Relaxed structures: ScFeC2

In ScFeC2, every Fe atom was replaced by Cr, Mn or Ru. Each began in the structure of ScFeC2, and the atoms and the lattice relaxed within its symmetry.

ScFeC2 (P4/nmm), spin-polarized, relaxed in WC (Quantum ESPRESSO):
{"group": "P4/nmm", "origin": 2, "cell": {"a": 3.314, "c": 7.258}, "sites": [["C", "2c", 0.25, 0.25, 0.1556], ["C", "2c", 0.25, 0.25, 0.3515], ["Fe", "2a", 0.25, 0.75, 0], ["Sc", "2c", 0.25, 0.25, 0.6525]]}

ScFeC2 (P4/nmm), spin-polarized, relaxed in mBEEF (VASP) (doubtful):
{"group": "P4/nmm", "origin": 2, "cell": {"a": 3.325, "c": 7.446}, "sites": [["C", "2c", 0.25, 0.25, 0.1676], ["C", "2c", 0.25, 0.25, 0.3542], ["Fe", "2a", 0.25, 0.75, 0], ["Sc", "2c", 0.25, 0.25, 0.6534]]}

ScFeC2 (P4/nmm), spin-polarized, relaxed in HSE06 (our DFT code) (doubtful):
{"group": "P4/nmm", "origin": 2, "cell": {"a": 3.346, "c": 7.574}, "sites": [["C", "2c", 0.25, 0.25, 0.1843], ["C", "2c", 0.25, 0.25, 0.3635], ["Fe", "2a", 0.25, 0.75, 0], ["Sc", "2c", 0.25, 0.25, 0.6505]]}

ScCrC2 (P4/nmm), relaxed in WC (Quantum ESPRESSO):
{"group": "P4/nmm", "origin": 2, "cell": {"a": 3.273, "c": 7.649}, "sites": [["C", "2c", 0.25, 0.25, 0.1761], ["C", "2c", 0.25, 0.25, 0.361], ["Cr", "2a", 0.25, 0.75, 0], ["Sc", "2c", 0.25, 0.25, 0.6473]]}

ScCrC2 (P4/nmm), relaxed in r2SCAN (our DFT code):
{"group": "P4/nmm", "origin": 2, "cell": {"a": 3.287, "c": 7.698}, "sites": [["C", "2c", 0.25, 0.25, 0.1772], ["C", "2c", 0.25, 0.25, 0.36], ["Cr", "2a", 0.25, 0.75, 0], ["Sc", "2c", 0.25, 0.25, 0.6471]]}

ScCrC2 (P4/nmm), relaxed in mBEEF (VASP):
{"group": "P4/nmm", "origin": 2, "cell": {"a": 3.284, "c": 7.705}, "sites": [["C", "2c", 0.25, 0.25, 0.1758], ["C", "2c", 0.25, 0.25, 0.3582], ["Cr", "2a", 0.25, 0.75, 0], ["Sc", "2c", 0.25, 0.25, 0.6473]]}

ScCrC2 (P4/nmm), relaxed in HSE06 (our DFT code):
{"group": "P4/nmm", "origin": 2, "cell": {"a": 3.27, "c": 7.663}, "sites": [["C", "2c", 0.25, 0.25, 0.1778], ["C", "2c", 0.25, 0.25, 0.3606], ["Cr", "2a", 0.25, 0.75, 0], ["Sc", "2c", 0.25, 0.25, 0.648]]}

ScMnC2 (P4/nmm), spin-polarized, relaxed in WC (Quantum ESPRESSO):
{"group": "P4/nmm", "origin": 2, "cell": {"a": 3.294, "c": 7.451}, "sites": [["C", "2c", 0.25, 0.25, 0.1659], ["C", "2c", 0.25, 0.25, 0.3563], ["Mn", "2a", 0.25, 0.75, 0], ["Sc", "2c", 0.25, 0.25, 0.6498]]}

ScMnC2 (P4/nmm), spin-polarized, relaxed in r2SCAN (our DFT code) (doubtful):
{"group": "P4/nmm", "origin": 2, "cell": {"a": 3.392, "c": 7.405}, "sites": [["C", "2c", 0.25, 0.25, 0.1596], ["C", "2c", 0.25, 0.25, 0.3507], ["Mn", "2a", 0.25, 0.75, 0], ["Sc", "2c", 0.25, 0.25, 0.6461]]}

ScMnC2 (P4/nmm), spin-polarized, relaxed in mBEEF (VASP) (doubtful):
{"group": "P4/nmm", "origin": 2, "cell": {"a": 3.395, "c": 7.425}, "sites": [["C", "2c", 0.25, 0.25, 0.158], ["C", "2c", 0.25, 0.25, 0.3486], ["Mn", "2a", 0.25, 0.75, 0], ["Sc", "2c", 0.25, 0.25, 0.6475]]}

ScMnC2 (P4/nmm), spin-polarized, relaxed in HSE06 (our DFT code) (doubtful):
{"group": "P4/nmm", "origin": 2, "cell": {"a": 3.463, "c": 7.526}, "sites": [["C", "2c", 0.25, 0.25, 0.1785], ["C", "2c", 0.25, 0.25, 0.3596], ["Mn", "2a", 0.25, 0.75, 0], ["Sc", "2c", 0.25, 0.25, 0.6467]]}

ScRuC2 (P4/nmm), relaxed in WC (Quantum ESPRESSO):
{"group": "P4/nmm", "origin": 2, "cell": {"a": 3.561, "c": 7.288}, "sites": [["C", "2c", 0.25, 0.25, 0.1594], ["C", "2c", 0.25, 0.25, 0.3529], ["Ru", "2a", 0.25, 0.75, 0], ["Sc", "2c", 0.25, 0.25, 0.646]]}

ScRuC2 (P4/nmm), relaxed in mBEEF (VASP):
{"group": "P4/nmm", "origin": 2, "cell": {"a": 3.555, "c": 7.366}, "sites": [["C", "2c", 0.25, 0.25, 0.1601], ["C", "2c", 0.25, 0.25, 0.351], ["Ru", "2a", 0.25, 0.75, 0], ["Sc", "2c", 0.25, 0.25, 0.6469]]}

ScRuC2 (P4/nmm), relaxed in HSE06 (our DFT code):
{"group": "P4/nmm", "origin": 2, "cell": {"a": 3.541, "c": 7.353}, "sites": [["C", "2c", 0.25, 0.25, 0.1609], ["C", "2c", 0.25, 0.25, 0.3519], ["Ru", "2a", 0.25, 0.75, 0], ["Sc", "2c", 0.25, 0.25, 0.6436]]}

ScRuC2 (P4/nmm), held on the lattice of ScFeC2, relaxed in PBEsol (our DFT code) (doubtful):
{"group": "P4/nmm", "origin": 2, "cell": {"a": 3.31, "c": 7.23}, "sites": [["C", "2c", 0.25, 0.25, 0.1746], ["C", "2c", 0.25, 0.25, 0.3653], ["Ru", "2a", 0.25, 0.75, 0], ["Sc", "2c", 0.25, 0.25, 0.6514]]}

ScRuC2 (P4/nmm), held on the lattice of ScFeC2, relaxed in WC (Quantum ESPRESSO):
{"group": "P4/nmm", "origin": 2, "cell": {"a": 3.314, "c": 7.26}, "sites": [["C", "2c", 0.25, 0.25, 0.1749], ["C", "2c", 0.25, 0.25, 0.3654], ["Ru", "2a", 0.25, 0.75, 0], ["Sc", "2c", 0.25, 0.25, 0.6508]]}

ScRuC2 (P4/nmm), held on the lattice of ScFeC2, relaxed in r2SCAN (our DFT code):
{"group": "P4/nmm", "origin": 2, "cell": {"a": 3.322, "c": 7.489}, "sites": [["C", "2c", 0.25, 0.25, 0.1764], ["C", "2c", 0.25, 0.25, 0.3617], ["Ru", "2a", 0.25, 0.75, 0], ["Sc", "2c", 0.25, 0.25, 0.6465]]}

ScRuC2 (P4/nmm), held on the lattice of ScFeC2, relaxed in mBEEF (VASP):
{"group": "P4/nmm", "origin": 2, "cell": {"a": 3.325, "c": 7.447}, "sites": [["C", "2c", 0.25, 0.25, 0.173], ["C", "2c", 0.25, 0.25, 0.3597], ["Ru", "2a", 0.25, 0.75, 0], ["Sc", "2c", 0.25, 0.25, 0.648]]}

ScRuC2 (P4/nmm), held on the lattice of ScFeC2, relaxed in HSE06 (our DFT code):
{"group": "P4/nmm", "origin": 2, "cell": {"a": 3.346, "c": 7.575}, "sites": [["C", "2c", 0.25, 0.25, 0.1721], ["C", "2c", 0.25, 0.25, 0.3573], ["Ru", "2a", 0.25, 0.75, 0], ["Sc", "2c", 0.25, 0.25, 0.6429]]}
